CsKSe (R-3m)

This crystal was built from CsTlSe (C2/m) by replacing Tl by K.

Method
We optimised the atoms and lattice with plane-wave r2SCAN in our DFT code, keeping the symmetry. We then ran the hybrid HSE06 (VASP) on the result. For comparison we relaxed it with PBEsol (our DFT code) and the machine-learned potential PET-OMat-S.

Computing times, on virtual CPUs of a shared AMD EPYC server
Method | k-points | One run
r2SCAN (our DFT code) | 6×6×4 | 62 s on 1 CPU
PBEsol (our DFT code) | 6×6×4 | 39 s on 1 CPU
r2SCAN+D4 (our DFT code) | 6×6×4 | 45 s on 1 CPU
rMS-RPBEl (VASP) | 6×6×4 | not given
TPSSh (VASP) | 3×3×2 | not given
HSE06 (VASP) | 3×3×2 | not given
PET-OMat-S | n/a | under 1 s on 1 CPU
One run is the wall time to compute the 6-atom cell from scratch, at fixed geometry with those k-points, plus any analysis of its bands, orbitals and charges, which differs between methods.

The cell's proportions changed by 63% as it relaxed.

Properties
Band gap (eV): r2SCAN gives 2.29, HSE06 gives 2.77, PBEsol gives 1.93
Formation energy (eV/atom): r2SCAN gives −1.278, PBEsol gives −1.082, PET-OMat-S gives −1.084
Volume per atom (Å³): r2SCAN gives 43.96, PBEsol gives 42.13, PET-OMat-S gives 45.23
Mean static permittivity: r2SCAN gives 6.2, PBEsol gives 6.6
Bulk modulus (GPa): PBEsol gives 15, PET-OMat-S gives 12
Harmonic-mean electron mass (m_e): r2SCAN gives 0.347, PBEsol gives 0.324
Mean electronic permittivity: r2SCAN gives 3.23, PBEsol gives 3.56
Shear modulus (GPa): PBEsol gives 7, PET-OMat-S gives 6

In r2SCAN the gap is indirect; the valence edge is mainly Se p.

Stability
At 0 K, r2SCAN finds no imaginary vibration at the zone centre.

Structure
data_CsKSe
_symmetry_space_group_name_H-M 'R-3m'
_symmetry_Int_Tables_number 166
_cell_length_a 5.659
_cell_length_b 5.659
_cell_length_c 28.539
_cell_angle_alpha 90
_cell_angle_beta 90
_cell_angle_gamma 120
loop_
_atom_site_label
_atom_site_fract_x
_atom_site_fract_y
_atom_site_fract_z
Se1 0 0 0.2573
Cs1 0 0 0.1244
K1 0 0 0.372